Crystal record: SrCuMnF7 (C2)

The starting structure is that of BaCuFeF7 (C2), with Fe replaced by Mn, and Ba replaced by Sr.

VASP relaxed the atoms and the lattice in PBE+U, with PBE PAW potentials (F, Mn_pv, Cu, Sr_sv), a 520 eV cutoff, Gaussian smearing of 0.05 eV, U = 3.9 eV on Mn d and 4×4×4 k-points along the computed cell's own vectors. r2SCAN was run once at that geometry, with no U, from the same starting spins. The spins are collinear and spin–orbit coupling is left out, so no moment has an orbital part. An atom's moment is the part within a sphere round it, so the atoms' moments needn't add up to the cell's. In a test, such moments on V to Ni lay typically 0.2 to 0.4 μB from measured ordered moments. In a test, a search of spin orders like the one below ended with antiparallel spins for three in four known antiferromagnets, and with parallel ones for seven in eight ferromagnets.

Computing times, on virtual CPUs of a shared Intel Xeon server
Method | k-points | Work | Runs | Total CPU time
PBE+U (VASP) | 4×4×4 | 1 cell of 20 atoms, relaxed | 6 | 3.7 h
r2SCAN (VASP) | 4×4×4 | 1 cell of 20 atoms, fixed geometry | 1 | 84 min
A total includes any relaxation, mostly from another method's geometry, and further runs for band edges, spin states, other properties or references, whose cells and meshes can differ.

The PBE+U formation energy is against the pure elements, each relaxed by the same method but with no U on Mn. It includes the fitted corrections of Wang et al. (2021) that the Materials Project uses: −0.462 eV for each F and −1.668 eV for each Mn. In a test on known compounds, such values lay typically 0.05 eV per atom from measured enthalpies, and over 0.18 in one case of ten. It doesn't show whether the crystal is stable against other compounds.

The crystal is monoclinic, C2 (No. 5), with a = 10.373 Å, b = 9.306 Å, c = 6.054 Å, β = 114.3°. These and the sites are of the conventional cell, and the computed one has 20 atoms.

Element | Site | Position | Spin moment in PBE+U (μB) | Spin moment in r2SCAN (μB)
F | 4c | 0.1318, 0.4826, 0.2868 | −0.08 | −0.07
F | 4c | 0.3681, 0.0201, 0.2137 | 0.00 | 0.02
F | 4c | 0.2253, 0.2257, 0.4361 | −0.03 | −0.01
F | 4c | 0.2649, 0.2630, 0.0205 | −0.02 | 0.00
F | 4c | 0.1141, 0.0642, 0.7326 | −0.03 | −0.01
F | 4c | 0.1209, 0.9405, 0.2075 | 0.00 | 0.01
F | 2b | 0, 0.8050, 1/2 | −0.12 | −0.10
F | 2a | 0, 0.1989, 0 | −0.01 | 0.01
Mn | 4c | 0.1872, 0.1036, 0.1122 | 3.84 | 3.75
Cu | 4c | 0.3164, 0.4024, 0.3851 | −0.71 | −0.76
Sr | 2b | 0, 0.3163, 1/2 | 0.00 | 0.00
Sr | 2a | 0, 0.6756, 0 | 0.00 | 0.00

Net spin moment of the 20-atom cell: PBE+U gives 6.00 μB, r2SCAN gives 6.00 μB
Formation energy: PBE+U gives −2.912 eV/atom
Volume: PBE+U gives 13.32 Å³ per atom

In PBE+U the state given has antiparallel spins that don't cancel, and a gap at the computed k-points. Its spins started with sizes of 5 μB on Mn and 1 μB on Cu. The crystal was first relaxed from a start with parallel spins, and two other patterns of signs were then tried at that geometry. The lower lay 10 meV per atom of Cu or Mn below the first state, so it was relaxed in its turn and is the one given. The first had parallel spins, with a net moment of 10.00 μB for this cell. So small a difference leaves the true order open. The relaxation kept the symmetry of the atoms and their starting spins. Any distortions of under 0.02 Å were then averaged out.